Relaxed structures: GaIn3As4

Hydrostatic pressure was applied to GaIn3As4. The atoms and the lattice relaxed at each pressure.

GaIn3As4 (P2/m), relaxed in r2SCAN (our DFT code):
{"group": "P2/m", "cell": {"a": 6.693, "b": 3.911, "c": 6.805, "beta": 90.53}, "sites": [["As", "2m", 0.2306, 0, 0.3424], ["As", "2n", 0.2495, 0.5, 0.8249], ["Ga", "1f", 0, 0.5, 0.5], ["In", "1a", 0, 0, 0], ["In", "1d", 0.5, 0, 0], ["In", "1h", 0.5, 0.5, 0.5]]}

GaIn3As4 (P2/m), relaxed in PBEsol (our DFT code):
{"group": "P2/m", "cell": {"a": 6.711, "b": 3.873, "c": 6.735, "beta": 90.29}, "sites": [["As", "2m", 0.2321, 0, 0.3443], ["As", "2n", 0.2463, 0.5, 0.8247], ["Ga", "1f", 0, 0.5, 0.5], ["In", "1a", 0, 0, 0], ["In", "1d", 0.5, 0, 0], ["In", "1h", 0.5, 0.5, 0.5]]}

GaIn3As4 (P2/m), relaxed in HSE06 (our DFT code):
{"group": "P2/m", "cell": {"a": 6.712, "b": 3.938, "c": 6.736, "beta": 90.86}, "sites": [["As", "2m", 0.2242, 0, 0.3415], ["As", "2n", 0.256, 0.5, 0.823], ["Ga", "1f", 0, 0.5, 0.5], ["In", "1a", 0, 0, 0], ["In", "1d", 0.5, 0, 0], ["In", "1h", 0.5, 0.5, 0.5]]}

GaIn3As4 (P2/m), relaxed in HSEsol (our DFT code):
{"group": "P2/m", "cell": {"a": 6.645, "b": 3.895, "c": 6.667, "beta": 91.13}, "sites": [["As", "2m", 0.228, 0, 0.3418], ["As", "2n", 0.2529, 0.5, 0.8225], ["Ga", "1f", 0, 0.5, 0.5], ["In", "1a", 0, 0, 0], ["In", "1d", 0.5, 0, 0], ["In", "1h", 0.5, 0.5, 0.5]]}

GaIn3As4 (P2/m), relaxed in LDA (CP2K):
{"group": "P2/m", "cell": {"a": 6.666, "b": 3.851, "c": 6.699, "beta": 90.28}, "sites": [["As", "2m", 0.2325, 0, 0.3443], ["As", "2n", 0.2461, 0.5, 0.8248], ["Ga", "1f", 0, 0.5, 0.5], ["In", "1a", 0, 0, 0], ["In", "1d", 0.5, 0, 0], ["In", "1h", 0.5, 0.5, 0.5]]}

GaIn3As4 (P2/m), at 1.5 GPa, relaxed in r2SCAN (our DFT code):
{"group": "P2/m", "cell": {"a": 6.657, "b": 3.884, "c": 6.755, "beta": 90.5}, "sites": [["As", "2m", 0.2312, 0, 0.3425], ["As", "2n", 0.2488, 0.5, 0.8247], ["Ga", "1f", 0, 0.5, 0.5], ["In", "1a", 0, 0, 0], ["In", "1d", 0.5, 0, 0], ["In", "1h", 0.5, 0.5, 0.5]]}

GaIn3As4 (P2/m), at 1.5 GPa, relaxed in PBEsol (our DFT code):
{"group": "P2/m", "cell": {"a": 6.675, "b": 3.845, "c": 6.682, "beta": 90.28}, "sites": [["As", "2m", 0.2323, 0, 0.3443], ["As", "2n", 0.246, 0.5, 0.8246], ["Ga", "1f", 0, 0.5, 0.5], ["In", "1a", 0, 0, 0], ["In", "1d", 0.5, 0, 0], ["In", "1h", 0.5, 0.5, 0.5]]}

GaIn3As4 (P2/m), at 1.5 GPa, relaxed in HSE06 (our DFT code):
{"group": "P2/m", "cell": {"a": 6.667, "b": 3.908, "c": 6.693, "beta": 90.92}, "sites": [["As", "2m", 0.2263, 0, 0.3417], ["As", "2n", 0.2541, 0.5, 0.8229], ["Ga", "1f", 0, 0.5, 0.5], ["In", "1a", 0, 0, 0], ["In", "1d", 0.5, 0, 0], ["In", "1h", 0.5, 0.5, 0.5]]}

GaIn3As4 (P2/m), at 1.5 GPa, relaxed in HSEsol (our DFT code):
{"group": "P2/m", "cell": {"a": 6.608, "b": 3.865, "c": 6.629, "beta": 91.13}, "sites": [["As", "2m", 0.2293, 0, 0.3419], ["As", "2n", 0.2515, 0.5, 0.8226], ["Ga", "1f", 0, 0.5, 0.5], ["In", "1a", 0, 0, 0], ["In", "1d", 0.5, 0, 0], ["In", "1h", 0.5, 0.5, 0.5]]}

GaIn3As4 (P2/m), at 3 GPa, relaxed in r2SCAN (our DFT code):
{"group": "P2/m", "cell": {"a": 6.623, "b": 3.859, "c": 6.708, "beta": 90.46}, "sites": [["As", "2m", 0.2315, 0, 0.3425], ["As", "2n", 0.2483, 0.5, 0.8246], ["Ga", "1f", 0, 0.5, 0.5], ["In", "1a", 0, 0, 0], ["In", "1d", 0.5, 0, 0], ["In", "1h", 0.5, 0.5, 0.5]]}

GaIn3As4 (P2/m), at 3 GPa, relaxed in PBEsol (our DFT code):
{"group": "P2/m", "cell": {"a": 6.637, "b": 3.821, "c": 6.642, "beta": 90.25}, "sites": [["As", "2m", 0.3443, 0, 0.2325], ["As", "2n", 0.1755, 0.5, 0.7542], ["Ga", "1e", 0.5, 0.5, 0], ["In", "1a", 0, 0, 0], ["In", "1c", 0, 0, 0.5], ["In", "1h", 0.5, 0.5, 0.5]]}

GaIn3As4 (P2/m), at 3 GPa, relaxed in HSE06 (our DFT code):
{"group": "P2/m", "cell": {"a": 6.608, "b": 3.844, "c": 6.731, "beta": 91.28}, "sites": [["As", "2m", 0.2291, 0, 0.342], ["As", "2n", 0.2515, 0.5, 0.8229], ["Ga", "1f", 0, 0.5, 0.5], ["In", "1a", 0, 0, 0], ["In", "1d", 0.5, 0, 0], ["In", "1h", 0.5, 0.5, 0.5]]}

GaIn3As4 (P2/m), at 3 GPa, relaxed in HSEsol (our DFT code):
{"group": "P2/m", "cell": {"a": 6.562, "b": 3.823, "c": 6.626, "beta": 91.31}, "sites": [["As", "2m", 0.2307, 0, 0.342], ["As", "2n", 0.2501, 0.5, 0.8224], ["Ga", "1f", 0, 0.5, 0.5], ["In", "1a", 0, 0, 0], ["In", "1d", 0.5, 0, 0], ["In", "1h", 0.5, 0.5, 0.5]]}

GaIn3As4 (P2/m), at 6 GPa, relaxed in r2SCAN (our DFT code):
{"group": "P2/m", "cell": {"a": 6.564, "b": 3.813, "c": 6.627, "beta": 90.42}, "sites": [["As", "2m", 0.232, 0, 0.3426], ["As", "2n", 0.2477, 0.5, 0.8243], ["Ga", "1f", 0, 0.5, 0.5], ["In", "1a", 0, 0, 0], ["In", "1d", 0.5, 0, 0], ["In", "1h", 0.5, 0.5, 0.5]]}

GaIn3As4 (P2/m), at 6 GPa, relaxed in PBEsol (our DFT code):
{"group": "P2/m", "cell": {"a": 6.553, "b": 3.775, "c": 6.589, "beta": 90.26}, "sites": [["As", "2m", 0.3445, 0, 0.2327], ["As", "2n", 0.1756, 0.5, 0.7544], ["Ga", "1e", 0.5, 0.5, 0], ["In", "1a", 0, 0, 0], ["In", "1c", 0, 0, 0.5], ["In", "1h", 0.5, 0.5, 0.5]]}

GaIn3As4 (P2/m), at 6 GPa, relaxed in HSE06 (our DFT code):
{"group": "P2/m", "cell": {"a": 6.53, "b": 3.778, "c": 6.699, "beta": 91.16}, "sites": [["As", "2m", 0.2312, 0, 0.3418], ["As", "2n", 0.2488, 0.5, 0.8227], ["Ga", "1f", 0, 0.5, 0.5], ["In", "1a", 0, 0, 0], ["In", "1d", 0.5, 0, 0], ["In", "1h", 0.5, 0.5, 0.5]]}

GaIn3As4 (P2/m), at 6 GPa, relaxed in HSEsol (our DFT code):
{"group": "P2/m", "cell": {"a": 6.501, "b": 3.76, "c": 6.593, "beta": 91.04}, "sites": [["As", "2m", 0.2315, 0, 0.3419], ["As", "2n", 0.249, 0.5, 0.8225], ["Ga", "1f", 0, 0.5, 0.5], ["In", "1a", 0, 0, 0], ["In", "1d", 0.5, 0, 0], ["In", "1h", 0.5, 0.5, 0.5]]}

GaIn3As4 (P2/m), at 6 GPa, relaxed in LDA (CP2K):
{"group": "P2/m", "cell": {"a": 6.529, "b": 3.756, "c": 6.552, "beta": 90.26}, "sites": [["As", "2m", 0.3445, 0, 0.2328], ["As", "2n", 0.1757, 0.5, 0.7545], ["Ga", "1e", 0.5, 0.5, 0], ["In", "1a", 0, 0, 0], ["In", "1c", 0, 0, 0.5], ["In", "1h", 0.5, 0.5, 0.5]]}
